Relaxed structures: Fe3Ir

Biaxial strain was applied to Fe3Ir in the (001) plane. Positive strain is tensile. The atoms and the rest of the lattice relaxed, so that the only stress is the imposed one.

Fe3Ir (P4/mmm), spin-polarized, relaxed in TM (VASP):
{"group": "P4/mmm", "cell": {"a": 4.132, "c": 2.903}, "sites": [["Fe", "1a", 0, 0, 0], ["Fe", "2e", 0, 0.5, 0.5], ["Ir", "1c", 0.5, 0.5, 0]]}

Fe3Ir (P4/mmm), +1.2% biaxial strain in the (001) plane, spin-polarized, relaxed in PBEsol (VASP):
{"group": "P4/mmm", "cell": {"a": 4.172, "c": 2.845}, "sites": [["Fe", "1a", 0, 0, 0], ["Fe", "2e", 0, 0.5, 0.5], ["Ir", "1c", 0.5, 0.5, 0]]}

Fe3Ir (P4/mmm), +1.2% biaxial strain in the (001) plane, spin-polarized, relaxed in TM (VASP):
{"group": "P4/mmm", "cell": {"a": 4.182, "c": 2.863}, "sites": [["Fe", "1a", 0, 0, 0], ["Fe", "2e", 0, 0.5, 0.5], ["Ir", "1c", 0.5, 0.5, 0]]}

Fe3Ir (P4/mmm), +2.4% biaxial strain in the (001) plane, spin-polarized, relaxed in PBEsol (VASP):
{"group": "P4/mmm", "cell": {"a": 4.222, "c": 2.805}, "sites": [["Fe", "1a", 0, 0, 0], ["Fe", "2e", 0, 0.5, 0.5], ["Ir", "1c", 0.5, 0.5, 0]]}

Fe3Ir (P4/mmm), +2.4% biaxial strain in the (001) plane, spin-polarized, relaxed in TM (VASP):
{"group": "P4/mmm", "cell": {"a": 4.231, "c": 2.829}, "sites": [["Fe", "1a", 0, 0, 0], ["Fe", "2e", 0, 0.5, 0.5], ["Ir", "1c", 0.5, 0.5, 0]]}

Fe3Ir (P4/mmm), +3.6% biaxial strain in the (001) plane, spin-polarized, relaxed in PBEsol (VASP):
{"group": "P4/mmm", "cell": {"a": 4.271, "c": 2.76}, "sites": [["Fe", "1a", 0, 0, 0], ["Fe", "2e", 0, 0.5, 0.5], ["Ir", "1c", 0.5, 0.5, 0]]}

Fe3Ir (P4/mmm), +3.6% biaxial strain in the (001) plane, spin-polarized, relaxed in TM (VASP):
{"group": "P4/mmm", "cell": {"a": 4.281, "c": 2.797}, "sites": [["Fe", "1a", 0, 0, 0], ["Fe", "2e", 0, 0.5, 0.5], ["Ir", "1c", 0.5, 0.5, 0]]}

Fe3Ir (P4/mmm), +3.6% biaxial strain in the (001) plane, other dimensions held, spin-polarized, relaxed in PBEsol (VASP):
{"group": "P4/mmm", "cell": {"a": 4.271, "c": 2.883}, "sites": [["Fe", "1a", 0, 0, 0], ["Fe", "2e", 0, 0.5, 0.5], ["Ir", "1c", 0.5, 0.5, 0]]}

Fe3Ir (P4/mmm), +3.6% biaxial strain in the (001) plane, other dimensions held, spin-polarized, relaxed in TM (VASP):
{"group": "P4/mmm", "cell": {"a": 4.281, "c": 2.903}, "sites": [["Fe", "1a", 0, 0, 0], ["Fe", "2e", 0, 0.5, 0.5], ["Ir", "1c", 0.5, 0.5, 0]]}
